Tetragonal Y6Cd2AlIn3 from first principles

This crystal was derived from Y3ZnAl2 (P4/mmm) by replacing 75% of the Al by In in an ordered pattern, then replacing Zn by Cd.

Method
The geometry is from r2SCAN (our DFT code, 500 eV cutoff) under symmetry constraints. Values from the hybrid HSE06 (our DFT code) and PBEsol (our DFT code) follow a separate relaxation.

Computing times, on virtual CPUs of a shared AMD EPYC server
Method | k-points | One run
r2SCAN (our DFT code) | 6×6×6 | 1.7 min on 1 CPU
PBEsol (our DFT code) | 6×6×6 | 56 s on 1 CPU
r2SCAN-L (VASP) | 6×6×6 | not given
r2SCAN+SOC (our DFT code) | 6×6×6 | 89 s on 4 CPUs
HSE06 (our DFT code) | 6×6×6 | 76 s on 12 CPUs
HISS (our DFT code) | 6×6×6 | 89 s on 12 CPUs
One run is the wall time to compute the 12-atom cell from scratch, at fixed geometry with those k-points, plus any analysis of its bands, orbitals and charges, which differs between methods.

HSE06 tends to make a metal's bands too wide and its moments too large, so a GGA is often nearer to measurement. The density of states is a broadened average over interpolated bands, and can be 20% or more from the value at the Fermi level itself.

Structure
The crystal is tetragonal (I4mm). Its primitive cell in POSCAR format:
Y6Cd2AlIn3
1.0
-3.7078 3.7078 0
-3.7078 -3.7078 0
3.7078 0 11.2864
In Al Cd Y
3 1 2 6
Direct
0.0858 0.5858 0.1716
0.4159 0.9159 0.8319
0.9155 0.4155 0.8309
0.5856 0.0856 0.1712
0.2488 0.7488 0.4975
0.748 0.248 0.4959
0.0025 0.0025 0.005
0.5025 0.5025 0.005
0.1662 0.1662 0.3325
0.6662 0.6662 0.3325
0.3315 0.3315 0.663
0.8315 0.8315 0.663

Stability
At 0 K, r2SCAN finds no imaginary vibration at the zone centre.

Properties
Property | r2SCAN | HSE06 | PBEsol
Formation energy (eV/atom) | −0.530 | −0.524 | −0.479
Volume per atom (Å³) | 25.86 | 25.90 | 24.92
Bulk modulus (GPa) | n/a | n/a | 66
Density of states within 0.4 eV of E_F (states/eV per atom) | 0.58 | 0.47 | 0.66
Shear modulus (GPa) | n/a | n/a | 31
Debye temperature from elasticity (K) | n/a | n/a | 253

It has no band gap in r2SCAN, and the states at the Fermi level are mainly Y d. It has none in HSE06 or HISS either.